Relaxed structures: Re

Hydrostatic pressure was applied to Re. The atoms and the lattice relaxed at each pressure.

Re (P63/mmc), relaxed in LAK (VASP):
{"group": "P6_3/mmc", "cell": {"a": 2.773, "c": 4.503}, "sites": [["Re", "2c", "1/3", "2/3", 0.25]]}

Re (P63/mmc), at 2 GPa, relaxed in PBEsol (VASP):
{"group": "P6_3/mmc", "cell": {"a": 2.746, "c": 4.437}, "sites": [["Re", "2c", "1/3", "2/3", 0.25]]}

Re (P63/mmc), at 2 GPa, relaxed in PBE (Quantum ESPRESSO):
{"group": "P6_3/mmc", "cell": {"a": 2.769, "c": 4.478}, "sites": [["Re", "2c", "1/3", "2/3", 0.25]]}

Re (P63/mmc), at 2 GPa, relaxed in LAK (VASP):
{"group": "P6_3/mmc", "cell": {"a": 2.768, "c": 4.495}, "sites": [["Re", "2c", "1/3", "2/3", 0.25]]}

Re (P63/mmc), at 4 GPa, relaxed in PBEsol (VASP):
{"group": "P6_3/mmc", "cell": {"a": 2.742, "c": 4.43}, "sites": [["Re", "2c", "1/3", "2/3", 0.25]]}

Re (P63/mmc), at 4 GPa, relaxed in PBE (Quantum ESPRESSO):
{"group": "P6_3/mmc", "cell": {"a": 2.764, "c": 4.47}, "sites": [["Re", "2c", "1/3", "2/3", 0.25]]}

Re (P63/mmc), at 4 GPa, relaxed in LAK (VASP):
{"group": "P6_3/mmc", "cell": {"a": 2.764, "c": 4.487}, "sites": [["Re", "2c", "1/3", "2/3", 0.25]]}

Re (P63/mmc), at 6 GPa, relaxed in PBEsol (VASP):
{"group": "P6_3/mmc", "cell": {"a": 2.737, "c": 4.423}, "sites": [["Re", "2c", "1/3", "2/3", 0.25]]}

Re (P63/mmc), at 6 GPa, relaxed in PBE (Quantum ESPRESSO):
{"group": "P6_3/mmc", "cell": {"a": 2.76, "c": 4.462}, "sites": [["Re", "2c", "1/3", "2/3", 0.25]]}

Re (P63/mmc), at 6 GPa, relaxed in LAK (VASP):
{"group": "P6_3/mmc", "cell": {"a": 2.759, "c": 4.48}, "sites": [["Re", "2c", "1/3", "2/3", 0.25]]}

Re (P63/mmc), at 8 GPa, relaxed in PBEsol (VASP):
{"group": "P6_3/mmc", "cell": {"a": 2.733, "c": 4.416}, "sites": [["Re", "2c", "1/3", "2/3", 0.25]]}

Re (P63/mmc), at 8 GPa, relaxed in PBE (Quantum ESPRESSO):
{"group": "P6_3/mmc", "cell": {"a": 2.755, "c": 4.455}, "sites": [["Re", "2c", "1/3", "2/3", 0.25]]}

Re (P63/mmc), at 8 GPa, relaxed in LAK (VASP):
{"group": "P6_3/mmc", "cell": {"a": 2.754, "c": 4.473}, "sites": [["Re", "2c", "1/3", "2/3", 0.25]]}
